Relaxed structures: K2NaTlI4

In K2NaTlI4, one I atom in 16 (next to 3 K, 2 Na and 1 Tl) was replaced by S, Se or Te. All runs used one cell of 32 atoms, in which the atoms and the lattice relaxed.

K2NaTlI4 (P2/m), relaxed in HSE06:
{"group": "P2/m", "cell": {"a": 8.543, "b": 4.936, "c": 8.601, "beta": 109.32}, "sites": [["I", "2m", 0.2657, 0, 0.7665], ["I", "2n", 0.2586, 0.5, 0.2395], ["K", "1a", 0, 0, 0], ["K", "1f", 0, 0.5, 0.5], ["Na", "1e", 0.5, 0.5, 0], ["Tl", "1g", 0.5, 0, 0.5]]}

S substituting for I (next to 3 K, 2 Na and 1 Tl) in K2NaTlI4 (P2/m), 1 in 16, spin-polarized, relaxed in HSE06:
32
Lattice="5.6677 0 8.024 -8.5092 9.7809 0.0069 -8.5092 -9.7809 0.0069" pbc="T T T"
K -8.504 -4.998 0.027
K -8.504 4.998 0.027
Na -12.675 -2.422 0.082
Na -12.675 2.422 0.082
I -6.961 -2.432 1.85
I -2.914 0 1.848
I -6.961 2.432 1.85
I -2.879 -4.858 1.914
I -11.412 0 1.866
I -2.879 4.858 1.914
I -6.932 -7.468 2.061
I -6.932 7.468 2.061
Tl -5.645 -4.847 3.985
K -9.92 -2.42 3.969
Tl -5.657 0 4.009
K -9.92 2.42 3.969
Tl -5.645 4.847 3.985
K -1.363 -2.355 4.119
K -1.363 2.355 4.119
Tl 2.228 0 4.474
I -4.419 -7.448 6.008
S 0.178 0 6.049
I -4.419 7.448 6.008
I -4.313 -2.472 6.12
I -4.313 2.472 6.12
I -8.417 -4.857 6.18
I -8.4 0 6.158
I -8.417 4.857 6.18
Na 1.26 -2.156 7.794
Na 1.26 2.156 7.794
K -11.322 0 8.027
K -2.777 0 7.953

S substituting for I (next to 3 K, 2 Na and 1 Tl) in K2NaTlI4 (P2/m), 1 in 16, spin-polarized, relaxed in PBEsol:
32
Lattice="5.5588 0 7.8572 -8.3362 9.5611 0.0001 -8.3362 -9.5611 0.0001" pbc="T T T"
K -8.334 -4.893 0.024
K -8.334 4.893 0.024
Na -12.425 -2.379 0.059
Na -12.425 2.379 0.059
I -6.825 -2.388 1.836
I -2.855 0 1.818
I -6.825 2.388 1.836
I -2.853 -4.686 1.856
I -11.216 0 1.851
I -2.853 4.686 1.856
I -6.764 -7.303 2.019
I -6.764 7.303 2.019
Tl -5.534 -4.728 3.903
K -9.714 -2.387 3.863
Tl -5.536 0 3.923
K -9.714 2.387 3.863
Tl -5.534 4.728 3.903
K -1.317 -2.275 4.055
K -1.317 2.275 4.055
Tl 2.218 0 4.349
I -4.318 -7.276 5.848
I -4.318 7.276 5.848
S 0.161 0 5.921
I -8.228 -4.742 6.043
I -4.239 -2.42 5.984
I -8.217 0 6.013
I -4.239 2.42 5.984
I -8.228 4.742 6.043
Na 1.243 -2.112 7.632
Na 1.243 2.112 7.632
K -11.089 0 7.843
K -2.67 0 7.757

S substituting for I (next to 3 K, 2 Na and 1 Tl) in K2NaTlI4 (P2/m), 1 in 16, spin-polarized, relaxed in r2SCAN:
32
Lattice="5.6353 0 7.9796 -8.4499 9.7081 -0.0006 -8.4499 -9.7081 -0.0006" pbc="T T T"
K -8.445 -4.963 0.018
K -8.445 4.963 0.018
Na -12.595 -2.409 0.064
Na -12.595 2.409 0.064
I -6.925 -2.419 1.84
I -2.886 0 1.839
I -6.925 2.419 1.84
I -2.868 -4.786 1.888
I -11.341 0 1.859
I -2.868 4.786 1.888
I -6.881 -7.405 2.03
I -6.881 7.405 2.03
K -9.847 -2.413 3.93
K -9.847 2.413 3.93
Tl -5.608 -4.803 3.957
Tl -5.616 0 3.982
Tl -5.608 4.803 3.957
K -1.344 -2.326 4.102
K -1.344 2.326 4.102
Tl 2.226 0 4.439
I -4.371 -7.383 5.964
S 0.172 0 6.028
I -4.371 7.383 5.964
I -8.351 -4.821 6.136
I -4.283 -2.456 6.085
I -8.34 0 6.111
I -4.283 2.456 6.085
I -8.351 4.821 6.136
Na 1.269 -2.158 7.764
Na 1.269 2.158 7.764
K -2.712 0 7.875
K -11.239 0 7.964

Se substituting for I (next to 3 K, 2 Na and 1 Tl) in K2NaTlI4 (P2/m), 1 in 16, spin-polarized, relaxed in HSE06:
32
Lattice="5.69 0 8.0392 -8.5239 9.8065 -0.0065 -8.5239 -9.8065 -0.0065" pbc="T T T"
K -8.512 -4.985 0.003
Na -12.737 -2.433 0.043
Na -12.737 2.433 0.043
K -8.512 4.985 0.003
I -2.897 -4.864 1.882
I -6.981 -2.434 1.85
I -11.527 0 1.92
I -2.9 0 1.859
I -6.981 2.434 1.85
I -2.897 4.864 1.882
I -6.946 -7.45 2.013
I -6.946 7.45 2.013
Tl -5.655 -4.864 3.985
K -9.935 -2.439 3.962
Tl -5.655 0 4
K -9.935 2.439 3.962
Tl -5.655 4.864 3.985
K -1.371 -2.392 4.092
K -1.371 2.392 4.092
Tl 2.361 0 4.391
I -4.377 -7.433 6.015
I -4.377 7.433 6.015
I -4.325 -2.467 6.124
I -8.407 0 6.139
Se 0.201 0 6.072
I -4.325 2.467 6.124
I -8.419 -4.862 6.159
I -8.419 4.862 6.159
Na 1.35 -2.258 7.873
Na 1.35 2.258 7.873
K -11.328 0 8.013
K -2.863 0 8.024

Se substituting for I (next to 3 K, 2 Na and 1 Tl) in K2NaTlI4 (P2/m), 1 in 16, spin-polarized, relaxed in PBEsol:
32
Lattice="5.582 0 7.8699 -8.3499 9.5903 -0.0149 -8.3499 -9.5903 -0.0149" pbc="T T T"
K -8.339 -4.884 -0.002
Na -12.479 -2.39 0.02
Na -12.479 2.39 0.02
K -8.339 4.884 -0.002
I -2.862 -4.713 1.828
I -6.837 -2.391 1.835
I -2.844 0 1.827
I -6.837 2.391 1.835
I -2.862 4.713 1.828
I -11.333 0 1.902
I -6.78 -7.292 1.977
I -6.78 7.292 1.977
Tl -5.538 -4.749 3.899
K -9.725 -2.4 3.854
Tl -5.533 0 3.912
K -9.725 2.4 3.854
Tl -5.538 4.749 3.899
K -1.329 -2.318 4.021
K -1.329 2.318 4.021
Tl 2.343 0 4.272
I -4.282 -7.272 5.849
I -4.282 7.272 5.849
Se 0.186 0 5.94
I -8.23 -4.75 6.016
I -4.249 -2.417 5.985
I -8.223 0 5.988
I -4.249 2.417 5.985
I -8.23 4.75 6.016
Na 1.325 -2.202 7.698
Na 1.325 2.202 7.698
K -11.093 0 7.825
K -2.741 0 7.817

Se substituting for I (next to 3 K, 2 Na and 1 Tl) in K2NaTlI4 (P2/m), 1 in 16, spin-polarized, relaxed in r2SCAN:
32
Lattice="5.6578 0 7.9954 -8.466 9.7339 -0.0133 -8.466 -9.7339 -0.0133" pbc="T T T"
K -8.455 -4.951 -0.004
Na -12.653 -2.417 0.027
Na -12.653 2.417 0.027
K -8.455 4.951 -0.004
I -6.94 -2.422 1.841
I -2.874 0 1.849
I -6.94 2.422 1.841
I -2.882 -4.806 1.862
I -11.445 0 1.904
I -2.882 4.806 1.862
I -6.9 -7.392 1.989
I -6.9 7.392 1.989
K -9.862 -2.426 3.925
K -9.862 2.426 3.925
Tl -5.617 -4.823 3.958
Tl -5.613 0 3.973
Tl -5.617 4.823 3.958
K -1.356 -2.367 4.074
K -1.356 2.367 4.074
Tl 2.348 0 4.363
I -4.336 -7.374 5.973
Se 0.193 0 6.05
I -4.336 7.374 5.973
I -8.358 -4.827 6.117
I -4.297 -2.452 6.089
I -8.348 0 6.095
I -4.297 2.452 6.089
I -8.358 4.827 6.117
Na 1.353 -2.253 7.836
Na 1.353 2.253 7.836
K -2.791 0 7.942
K -11.248 0 7.953

Te substituting for I (next to 3 K, 2 Na and 1 Tl) in K2NaTlI4 (P2/m), 1 in 16, spin-polarized, relaxed in HSE06:
32
Lattice="5.7301 0 8.0811 -8.5483 9.861 -0.0316 -8.5483 -9.861 -0.0316" pbc="T T T"
Na -12.84 -2.472 -0.036
K -8.673 0 0.025
Na -12.84 2.472 -0.036
I -11.463 -4.951 1.825
I -11.463 4.951 1.825
I -6.979 -7.433 1.942
I -7.013 -2.438 1.856
I -2.886 0 1.891
I -7.013 2.438 1.856
I -6.979 7.433 1.942
I -11.667 0 1.988
Tl -5.671 -4.906 3.992
K -9.944 -2.465 3.972
K -1.396 -2.46 4.049
Tl -5.655 0 3.99
K -9.944 2.465 3.972
K -1.396 2.46 4.049
Tl -5.671 4.906 3.992
Tl 2.618 0 4.222
I -4.322 -7.417 6.042
I -4.322 7.417 6.042
I -8.423 -4.883 6.14
I -4.351 -2.463 6.141
I -8.416 0 6.137
Te 0.257 0 6.121
I -4.351 2.463 6.141
I -8.423 4.883 6.14
K -2.8 -4.964 8.045
Na 1.473 -2.402 7.995
K -11.35 0 8.005
Na 1.473 2.402 7.995
K -2.8 4.964 8.045

Te substituting for I (next to 3 K, 2 Na and 1 Tl) in K2NaTlI4 (P2/m), 1 in 16, spin-polarized, relaxed in PBEsol:
32
Lattice="5.6119 0 7.9053 -8.3725 9.6411 -0.0305 -8.3725 -9.6411 -0.0305" pbc="T T T"
Na -12.563 -2.414 -0.036
K -8.449 0 0.006
Na -12.563 2.414 -0.036
I -2.871 -4.79 1.81
I -6.857 -2.398 1.843
I -2.842 0 1.847
I -6.857 2.398 1.843
I -2.871 4.79 1.81
I -6.816 -7.281 1.928
I -6.816 7.281 1.928
I -11.455 0 1.963
Tl -5.553 -4.791 3.91
K -9.731 -2.415 3.876
Tl -5.534 0 3.908
K -9.731 2.415 3.876
Tl -5.553 4.791 3.91
K -1.37 -2.401 3.967
K -1.37 2.401 3.967
Tl 2.54 0 4.146
I -4.241 -7.267 5.878
I -4.241 7.267 5.878
I -8.237 -4.772 6.004
I -4.27 -2.414 5.999
I -8.234 0 5.998
Te 0.221 0 5.982
I -4.27 2.414 5.999
I -8.237 4.772 6.004
Na 1.426 -2.342 7.813
K -11.118 0 7.834
Na 1.426 2.342 7.813
K -2.74 -4.867 7.872
K -2.74 4.867 7.872

Te substituting for I (next to 3 K, 2 Na and 1 Tl) in K2NaTlI4 (P2/m), 1 in 16, spin-polarized, relaxed in r2SCAN:
32
Lattice="5.6973 0 8.0351 -8.495 9.7862 -0.0345 -8.495 -9.7862 -0.0345" pbc="T T T"
Na -12.756 -2.448 -0.042
K -8.59 0 0
Na -12.756 2.448 -0.042
I -11.39 -4.912 1.808
I -6.967 -2.426 1.846
I -6.967 2.426 1.846
I -11.39 4.912 1.808
I -6.941 -7.379 1.928
I -2.866 0 1.878
I -6.941 7.379 1.928
I -11.58 0 1.96
K -9.876 -2.445 3.94
K -9.876 2.445 3.94
Tl -5.636 -4.869 3.966
K -1.391 -2.447 4.026
Tl -5.616 0 3.966
K -1.391 2.447 4.026
Tl -5.636 4.869 3.966
Tl 2.587 0 4.208
I -4.288 -7.362 6.003
I -4.288 7.362 6.003
I -8.368 -4.846 6.103
I -4.324 -2.45 6.102
I -8.364 0 6.096
Te 0.237 0 6.095
I -4.324 2.45 6.102
I -8.368 4.846 6.103
K -2.779 -4.93 7.996
Na 1.466 -2.393 7.956
K -11.278 0 7.953
Na 1.466 2.393 7.956
K -2.779 4.93 7.996
